Relaxed structures: C4H21NO6

Hydrostatic pressure was applied to C4H21NO6. The atoms and the lattice relaxed at each pressure.

C4H21NO6 (P21/m), relaxed in r2SCAN+D3(BJ) (our DFT code) (doubtful: two programs disagree under rVV10):
{"group": "P2_1/m", "cell": {"a": 7.457, "b": 7.899, "c": 8.49, "beta": 103.32}, "sites": [["C", "4f", 0.2681, 0.6521, 0.1638], ["C", "4f", 0.3041, 0.603, 0.3429], ["H", "2e", 0.1554, 0.25, 0.1037], ["H", "2e", 0.1687, 0.25, 0.4602], ["H", "2e", 0.3605, 0.25, 0.0898], ["H", "2e", 0.3754, 0.25, 0.572], ["H", "2e", 0.4038, 0.75, 0.5467], ["H", "4f", 0.0432, 0.65, 0.7575], ["H", "4f", 0.1383, 0.5993, 0.0958], ["H", "4f", 0.1732, 0.5849, 0.3792], ["H", "4f", 0.2057, 0.0931, 0.6977], ["H", "4f", 0.2079, 0.0892, 0.8817], ["H", "4f", 0.3552, 0.6503, 0.799], ["H", "4f", 0.3775, 0.6037, 0.1101], ["H", "4f", 0.3852, 0.0125, 0.3712], ["N", "2e", 0.4046, 0.75, 0.4267], ["O", "2e", 0.038, 0.25, 0.2574], ["O", "2e", 0.2322, 0.25, 0.0236], ["O", "2e", 0.2382, 0.25, 0.5733], ["O", "2e", 0.4308, 0.75, 0.789], ["O", "4f", 0.1999, 0.0145, 0.7873]]}

C4H21NO6 (P21/m), relaxed in rVV10 (VASP) (doubtful: two programs disagree under rVV10):
{"group": "P2_1/m", "cell": {"a": 7.412, "b": 7.905, "c": 8.467, "beta": 102.87}, "sites": [["C", "4f", 0.2676, 0.6516, 0.1634], ["C", "4f", 0.3028, 0.6017, 0.3436], ["H", "2e", 0.1512, 0.25, 0.1036], ["H", "2e", 0.1644, 0.25, 0.4568], ["H", "2e", 0.3608, 0.25, 0.089], ["H", "2e", 0.377, 0.25, 0.5701], ["H", "2e", 0.4014, 0.75, 0.5499], ["H", "4f", 0.0456, 0.6482, 0.7575], ["H", "4f", 0.1366, 0.5987, 0.0951], ["H", "4f", 0.1703, 0.5823, 0.3803], ["H", "4f", 0.2054, 0.0935, 0.695], ["H", "4f", 0.2074, 0.09, 0.8831], ["H", "4f", 0.3563, 0.6484, 0.8001], ["H", "4f", 0.3783, 0.6028, 0.1088], ["H", "4f", 0.3853, 0.0139, 0.3719], ["N", "2e", 0.4031, 0.75, 0.4286], ["O", "2e", 0.037, 0.25, 0.2572], ["O", "2e", 0.2301, 0.25, 0.0217], ["O", "2e", 0.2364, 0.25, 0.5715], ["O", "2e", 0.4333, 0.75, 0.7902], ["O", "4f", 0.2003, 0.0142, 0.787]]}

C4H21NO6 (P21/m), relaxed in optB88-vdW (Quantum ESPRESSO):
{"group": "P2_1/m", "cell": {"a": 7.409, "b": 7.946, "c": 8.496, "beta": 102.55}, "sites": [["C", "4f", 0.27, 0.6522, 0.1653], ["C", "4f", 0.304, 0.6028, 0.3444], ["H", "2e", 0.1513, 0.25, 0.1021], ["H", "2e", 0.1661, 0.25, 0.459], ["H", "2e", 0.3614, 0.25, 0.087], ["H", "2e", 0.3794, 0.25, 0.5717], ["H", "2e", 0.4035, 0.75, 0.5504], ["H", "4f", 0.044, 0.6484, 0.7565], ["H", "4f", 0.1391, 0.5991, 0.0968], ["H", "4f", 0.1709, 0.5847, 0.3819], ["H", "4f", 0.2063, 0.0929, 0.6944], ["H", "4f", 0.2074, 0.0891, 0.882], ["H", "4f", 0.3572, 0.6485, 0.7996], ["H", "4f", 0.3818, 0.6034, 0.1109], ["H", "4f", 0.3858, 0.0132, 0.3727], ["N", "2e", 0.4048, 0.75, 0.4285], ["O", "2e", 0.0398, 0.25, 0.2581], ["O", "2e", 0.2302, 0.25, 0.019], ["O", "2e", 0.2373, 0.25, 0.5741], ["O", "2e", 0.4355, 0.75, 0.7897], ["O", "4f", 0.2005, 0.0123, 0.7861]]}

C4H21NO6 (P21/m), relaxed in r2SCAN+D4 (our DFT code):
{"group": "P2_1/m", "cell": {"a": 7.48, "b": 7.919, "c": 8.507, "beta": 103.42}, "sites": [["C", "4f", 0.2684, 0.6524, 0.1642], ["C", "4f", 0.3045, 0.6035, 0.3429], ["H", "2e", 0.1558, 0.25, 0.1036], ["H", "2e", 0.169, 0.25, 0.4609], ["H", "2e", 0.3602, 0.25, 0.0899], ["H", "2e", 0.3754, 0.25, 0.5728], ["H", "2e", 0.4041, 0.75, 0.5463], ["H", "4f", 0.043, 0.6505, 0.7576], ["H", "4f", 0.1391, 0.5996, 0.096], ["H", "4f", 0.1741, 0.5855, 0.3791], ["H", "4f", 0.2056, 0.0927, 0.6981], ["H", "4f", 0.2079, 0.0887, 0.8819], ["H", "4f", 0.3551, 0.6506, 0.7994], ["H", "4f", 0.3772, 0.6039, 0.1106], ["H", "4f", 0.385, 0.0118, 0.3713], ["N", "2e", 0.4049, 0.75, 0.4265], ["O", "2e", 0.0381, 0.25, 0.2573], ["O", "2e", 0.2323, 0.25, 0.0237], ["O", "2e", 0.2386, 0.25, 0.5738], ["O", "2e", 0.4304, 0.75, 0.7895], ["O", "4f", 0.1998, 0.0145, 0.7876]]}

C4H21NO6 (P21/m), at 0.5 GPa, relaxed in r2SCAN+D3(BJ) (our DFT code) (doubtful: two programs disagree under rVV10):
{"group": "P2_1/m", "cell": {"a": 7.339, "b": 7.842, "c": 8.412, "beta": 102.93}, "sites": [["C", "4f", 0.2677, 0.6514, 0.162], ["C", "4f", 0.3009, 0.6019, 0.3421], ["H", "2e", 0.1517, 0.25, 0.1022], ["H", "2e", 0.1676, 0.25, 0.4574], ["H", "2e", 0.3601, 0.25, 0.0879], ["H", "2e", 0.3781, 0.25, 0.5707], ["H", "2e", 0.3993, 0.75, 0.5477], ["H", "4f", 0.0449, 0.649, 0.7575], ["H", "4f", 0.137, 0.5981, 0.0926], ["H", "4f", 0.1671, 0.5836, 0.3776], ["H", "4f", 0.2064, 0.0935, 0.6952], ["H", "4f", 0.2073, 0.09, 0.8812], ["H", "4f", 0.3564, 0.6493, 0.7994], ["H", "4f", 0.38, 0.6025, 0.1089], ["H", "4f", 0.383, 0.0143, 0.3712], ["N", "2e", 0.4014, 0.75, 0.4268], ["O", "2e", 0.0374, 0.25, 0.2566], ["O", "2e", 0.2301, 0.25, 0.0209], ["O", "2e", 0.2379, 0.25, 0.5715], ["O", "2e", 0.4336, 0.75, 0.7899], ["O", "4f", 0.2007, 0.0145, 0.7861]]}

C4H21NO6 (P21/m), at 0.5 GPa, relaxed in rVV10 (our DFT code) (doubtful: two programs disagree under rVV10):
{"group": "P2_1/m", "cell": {"a": 7.392, "b": 7.911, "c": 8.464, "beta": 102.71}, "sites": [["C", "4f", 0.2688, 0.6517, 0.163], ["C", "4f", 0.3012, 0.6019, 0.3431], ["H", "2e", 0.15, 0.25, 0.1012], ["H", "2e", 0.1662, 0.25, 0.4563], ["H", "2e", 0.3591, 0.25, 0.0866], ["H", "2e", 0.3778, 0.25, 0.5694], ["H", "2e", 0.3984, 0.75, 0.5497], ["H", "4f", 0.0446, 0.6487, 0.7566], ["H", "4f", 0.1383, 0.5988, 0.0935], ["H", "4f", 0.1673, 0.5831, 0.3783], ["H", "4f", 0.2058, 0.0925, 0.6936], ["H", "4f", 0.2068, 0.0892, 0.8808], ["H", "4f", 0.3579, 0.649, 0.7993], ["H", "4f", 0.3811, 0.603, 0.1098], ["H", "4f", 0.3834, 0.0137, 0.3723], ["N", "2e", 0.401, 0.75, 0.4285], ["O", "2e", 0.0382, 0.25, 0.257], ["O", "2e", 0.2288, 0.25, 0.0191], ["O", "2e", 0.2372, 0.25, 0.5709], ["O", "2e", 0.4356, 0.75, 0.7899], ["O", "4f", 0.2003, 0.0132, 0.7853]]}

C4H21NO6 (P21/m), at 0.5 GPa, relaxed in r2SCAN+D4 (our DFT code):
{"group": "P2_1/m", "cell": {"a": 7.357, "b": 7.857, "c": 8.429, "beta": 102.97}, "sites": [["C", "4f", 0.268, 0.6516, 0.1623], ["C", "4f", 0.3014, 0.6023, 0.3422], ["H", "2e", 0.1519, 0.25, 0.1025], ["H", "2e", 0.1675, 0.25, 0.4581], ["H", "2e", 0.3596, 0.25, 0.0883], ["H", "2e", 0.3774, 0.25, 0.5711], ["H", "2e", 0.3999, 0.75, 0.5475], ["H", "4f", 0.045, 0.6493, 0.7573], ["H", "4f", 0.1375, 0.5985, 0.0929], ["H", "4f", 0.168, 0.5842, 0.3777], ["H", "4f", 0.2062, 0.0934, 0.6957], ["H", "4f", 0.2073, 0.0898, 0.8814], ["H", "4f", 0.3565, 0.6495, 0.7994], ["H", "4f", 0.3799, 0.6028, 0.1093], ["H", "4f", 0.3831, 0.0137, 0.3714], ["N", "2e", 0.4019, 0.75, 0.4269], ["O", "2e", 0.0372, 0.25, 0.2569], ["O", "2e", 0.23, 0.25, 0.0215], ["O", "2e", 0.2378, 0.25, 0.5719], ["O", "2e", 0.4332, 0.75, 0.7899], ["O", "4f", 0.2007, 0.0145, 0.7865]]}

C4H21NO6 (P21/m), at 1 GPa, relaxed in r2SCAN+D3(BJ) (our DFT code) (doubtful: two programs disagree under rVV10):
{"group": "P2_1/m", "cell": {"a": 7.229, "b": 7.793, "c": 8.347, "beta": 102.43}, "sites": [["C", "4f", 0.2667, 0.6509, 0.1607], ["C", "4f", 0.2985, 0.6011, 0.3419], ["H", "2e", 0.1473, 0.25, 0.1019], ["H", "2e", 0.1658, 0.25, 0.4557], ["H", "2e", 0.3583, 0.25, 0.0869], ["H", "2e", 0.3797, 0.25, 0.5699], ["H", "2e", 0.3964, 0.75, 0.549], ["H", "4f", 0.0476, 0.6482, 0.7564], ["H", "4f", 0.1348, 0.5974, 0.0907], ["H", "4f", 0.1625, 0.5825, 0.3775], ["H", "4f", 0.2068, 0.0942, 0.6935], ["H", "4f", 0.207, 0.0908, 0.8812], ["H", "4f", 0.3586, 0.6484, 0.7999], ["H", "4f", 0.3813, 0.6017, 0.1074], ["H", "4f", 0.3816, 0.0157, 0.3712], ["N", "2e", 0.3994, 0.75, 0.4273], ["O", "2e", 0.0359, 0.25, 0.2577], ["O", "2e", 0.2269, 0.25, 0.0192], ["O", "2e", 0.2367, 0.25, 0.5703], ["O", "2e", 0.4367, 0.75, 0.7904], ["O", "4f", 0.202, 0.0145, 0.7856]]}

C4H21NO6 (P21/m), at 1 GPa, relaxed in rVV10 (our DFT code) (doubtful: two programs disagree under rVV10):
{"group": "P2_1/m", "cell": {"a": 7.291, "b": 7.861, "c": 8.4, "beta": 102.41}, "sites": [["C", "4f", 0.267, 0.651, 0.1613], ["C", "4f", 0.2981, 0.6009, 0.3424], ["H", "2e", 0.1458, 0.25, 0.0994], ["H", "2e", 0.1658, 0.25, 0.4538], ["H", "2e", 0.3579, 0.25, 0.0851], ["H", "2e", 0.3808, 0.25, 0.5681], ["H", "2e", 0.3952, 0.75, 0.5506], ["H", "4f", 0.047, 0.6478, 0.7561], ["H", "4f", 0.1353, 0.5978, 0.0912], ["H", "4f", 0.1622, 0.5817, 0.3778], ["H", "4f", 0.2069, 0.0902, 0.8796], ["H", "4f", 0.2075, 0.0933, 0.6912], ["H", "4f", 0.3603, 0.6481, 0.7996], ["H", "4f", 0.3814, 0.602, 0.108], ["H", "4f", 0.3816, 0.0153, 0.3718], ["N", "2e", 0.3983, 0.75, 0.4286], ["O", "2e", 0.0368, 0.25, 0.2566], ["O", "2e", 0.2262, 0.25, 0.0167], ["O", "2e", 0.2374, 0.25, 0.5691], ["O", "2e", 0.4391, 0.75, 0.7902], ["O", "4f", 0.2024, 0.0132, 0.7837]]}

C4H21NO6 (P21/m), at 1 GPa, relaxed in r2SCAN+D4 (our DFT code):
{"group": "P2_1/m", "cell": {"a": 7.251, "b": 7.805, "c": 8.362, "beta": 102.47}, "sites": [["C", "4f", 0.2672, 0.651, 0.1611], ["C", "4f", 0.299, 0.6013, 0.342], ["H", "2e", 0.1479, 0.25, 0.1018], ["H", "2e", 0.1661, 0.25, 0.456], ["H", "2e", 0.3585, 0.25, 0.087], ["H", "2e", 0.3792, 0.25, 0.57], ["H", "2e", 0.3968, 0.75, 0.5487], ["H", "4f", 0.0474, 0.6484, 0.7567], ["H", "4f", 0.1356, 0.5976, 0.0912], ["H", "4f", 0.1633, 0.5828, 0.3776], ["H", "4f", 0.2068, 0.094, 0.6939], ["H", "4f", 0.2072, 0.0907, 0.8811], ["H", "4f", 0.3584, 0.6486, 0.8], ["H", "4f", 0.3814, 0.6019, 0.108], ["H", "4f", 0.3817, 0.0153, 0.3714], ["N", "2e", 0.3997, 0.75, 0.4273], ["O", "2e", 0.0358, 0.25, 0.2576], ["O", "2e", 0.2274, 0.25, 0.0196], ["O", "2e", 0.2368, 0.25, 0.5704], ["O", "2e", 0.4363, 0.75, 0.7906], ["O", "4f", 0.202, 0.0146, 0.7857]]}

C4H21NO6 (P21/m), at 2 GPa, relaxed in r2SCAN+D3(BJ) (our DFT code) (doubtful: two programs disagree under rVV10):
{"group": "P2_1/m", "cell": {"a": 7.038, "b": 7.718, "c": 8.232, "beta": 101.12}, "sites": [["C", "4f", 0.2667, 0.65, 0.159], ["C", "4f", 0.2946, 0.5996, 0.3416], ["H", "2e", 0.142, 0.25, 0.1003], ["H", "2e", 0.1634, 0.25, 0.4518], ["H", "2e", 0.3582, 0.25, 0.0838], ["H", "2e", 0.3825, 0.25, 0.5672], ["H", "2e", 0.3899, 0.75, 0.5508], ["H", "4f", 0.0514, 0.6466, 0.7554], ["H", "4f", 0.1331, 0.596, 0.0885], ["H", "4f", 0.1542, 0.5803, 0.3779], ["H", "4f", 0.2076, 0.092, 0.8803], ["H", "4f", 0.2083, 0.0949, 0.6898], ["H", "4f", 0.3621, 0.647, 0.8001], ["H", "4f", 0.3797, 0.018, 0.371], ["H", "4f", 0.3856, 0.6002, 0.1051], ["N", "2e", 0.3952, 0.75, 0.4278], ["O", "2e", 0.0338, 0.25, 0.2585], ["O", "2e", 0.2245, 0.25, 0.0153], ["O", "2e", 0.2345, 0.25, 0.5674], ["O", "2e", 0.4426, 0.75, 0.7909], ["O", "4f", 0.205, 0.0143, 0.784]]}

C4H21NO6 (P21/m), at 2 GPa, relaxed in rVV10 (our DFT code) (doubtful: two programs disagree under rVV10):
{"group": "P2_1/m", "cell": {"a": 7.096, "b": 7.789, "c": 8.299, "beta": 101.07}, "sites": [["C", "4f", 0.2671, 0.6502, 0.1593], ["C", "4f", 0.2944, 0.5995, 0.3416], ["H", "2e", 0.1402, 0.25, 0.0989], ["H", "2e", 0.1628, 0.25, 0.4508], ["H", "2e", 0.3573, 0.25, 0.083], ["H", "2e", 0.3829, 0.25, 0.5663], ["H", "2e", 0.3886, 0.75, 0.5514], ["H", "4f", 0.0509, 0.6464, 0.7547], ["H", "4f", 0.1339, 0.5965, 0.0886], ["H", "4f", 0.154, 0.5795, 0.3773], ["H", "4f", 0.2073, 0.0914, 0.8797], ["H", "4f", 0.2081, 0.0942, 0.6884], ["H", "4f", 0.3638, 0.6467, 0.7993], ["H", "4f", 0.3797, 0.0175, 0.3711], ["H", "4f", 0.3859, 0.6005, 0.1054], ["N", "2e", 0.3943, 0.75, 0.4283], ["O", "2e", 0.0348, 0.25, 0.2585], ["O", "2e", 0.2234, 0.25, 0.0138], ["O", "2e", 0.2345, 0.25, 0.5668], ["O", "2e", 0.4447, 0.75, 0.7898], ["O", "4f", 0.205, 0.0133, 0.783]]}

C4H21NO6 (P21/m), at 2 GPa, relaxed in optB88-vdW (Quantum ESPRESSO):
{"group": "P2_1/m", "cell": {"a": 7.013, "b": 7.777, "c": 8.251, "beta": 100.29}, "sites": [["C", "4f", 0.2696, 0.6502, 0.1606], ["C", "4f", 0.2944, 0.5995, 0.3432], ["H", "2e", 0.138, 0.25, 0.0992], ["H", "2e", 0.1618, 0.25, 0.4507], ["H", "2e", 0.3587, 0.25, 0.0817], ["H", "2e", 0.3871, 0.25, 0.5667], ["H", "2e", 0.3889, 0.75, 0.5544], ["H", "4f", 0.053, 0.6451, 0.7538], ["H", "4f", 0.1353, 0.5962, 0.0897], ["H", "4f", 0.1515, 0.5807, 0.3801], ["H", "4f", 0.2075, 0.0921, 0.8804], ["H", "4f", 0.2094, 0.0949, 0.6865], ["H", "4f", 0.3645, 0.6454, 0.8008], ["H", "4f", 0.3804, 0.0183, 0.3725], ["H", "4f", 0.3914, 0.6005, 0.1065], ["N", "2e", 0.3947, 0.75, 0.4297], ["O", "2e", 0.0348, 0.25, 0.2598], ["O", "2e", 0.2226, 0.25, 0.0113], ["O", "2e", 0.2341, 0.25, 0.568], ["O", "2e", 0.4479, 0.75, 0.792], ["O", "4f", 0.2067, 0.0123, 0.7827]]}

C4H21NO6 (P21/m), at 2 GPa, relaxed in r2SCAN+D4 (our DFT code):
{"group": "P2_1/m", "cell": {"a": 7.053, "b": 7.73, "c": 8.244, "beta": 101.12}, "sites": [["C", "4f", 0.2672, 0.6501, 0.1594], ["C", "4f", 0.295, 0.5998, 0.3418], ["H", "2e", 0.142, 0.25, 0.1002], ["H", "2e", 0.1635, 0.25, 0.4522], ["H", "2e", 0.3579, 0.25, 0.0838], ["H", "2e", 0.3818, 0.25, 0.5672], ["H", "2e", 0.3902, 0.75, 0.5506], ["H", "4f", 0.0516, 0.6469, 0.7554], ["H", "4f", 0.1339, 0.5962, 0.089], ["H", "4f", 0.1548, 0.5806, 0.378], ["H", "4f", 0.2076, 0.0918, 0.8804], ["H", "4f", 0.2082, 0.0947, 0.6901], ["H", "4f", 0.3621, 0.6472, 0.8003], ["H", "4f", 0.3798, 0.0176, 0.3712], ["H", "4f", 0.3859, 0.6005, 0.1056], ["N", "2e", 0.3954, 0.75, 0.4279], ["O", "2e", 0.0335, 0.25, 0.2586], ["O", "2e", 0.2245, 0.25, 0.0156], ["O", "2e", 0.2343, 0.25, 0.5675], ["O", "2e", 0.4425, 0.75, 0.7914], ["O", "4f", 0.2051, 0.0143, 0.7842]]}
